Crystal record: Re5As4 (I4/m)

This crystal was built from Mo5As4 (I4/m) by replacing Mo by Re.

Structure relaxed by PBE in the program VASP. Relaxed separately: the machine-learned potential PET-OMAD-S.

Computing times, on virtual CPUs of a shared server
Method | k-points | One run
PBE (VASP) | 9×9×9 | 5.3 min on 2 CPUs
SCAN (VASP) | 9×9×9 | 9.4 min on 6 CPUs
PET-OMAD-S | n/a | under 1 s on 1 CPU
One run is the wall time to compute the 9-atom cell from scratch, at fixed geometry with those k-points, plus any analysis of its bands, orbitals and charges, which differs between methods.

The cell's proportions changed by 27% as it relaxed. The density of states is a broadened average over interpolated bands, and can be 20% or more from the value at the Fermi level itself.

Method | Formation energy (eV/atom) | Volume per atom (Å³) | Bulk modulus (GPa) | Density of states at E_F (states/eV per atom)
PBE | 0.120 | 17.03 | n/a | 0.67
PET-OMAD-S | 0.156 | 16.59 | 141 | n/a

It has no band gap in PBE, and the states at the Fermi level are mainly Re d.

At 0 K, PET-OMAD-S finds no imaginary vibration in a supercell of 72 atoms. In PBE it is unstable against its elements.

The crystal is tetragonal (I4/m). Its primitive cell in extended XYZ format, in Å:
9
Lattice="0 0 -3.8632 4.4537 -4.4537 -1.9316 -4.4537 -4.4537 1.9316" pbc="T T T"
As -0.433 -6.364 0
As -1.91 -4.02 -1.932
As 1.91 -4.887 -1.932
As 0.433 -2.543 -3.863
Re -2.766 -5.432 0
Re -0.979 -1.688 -1.932
Re 0.979 -7.22 -1.932
Re 2.766 -3.475 -3.863
Re 0 0 0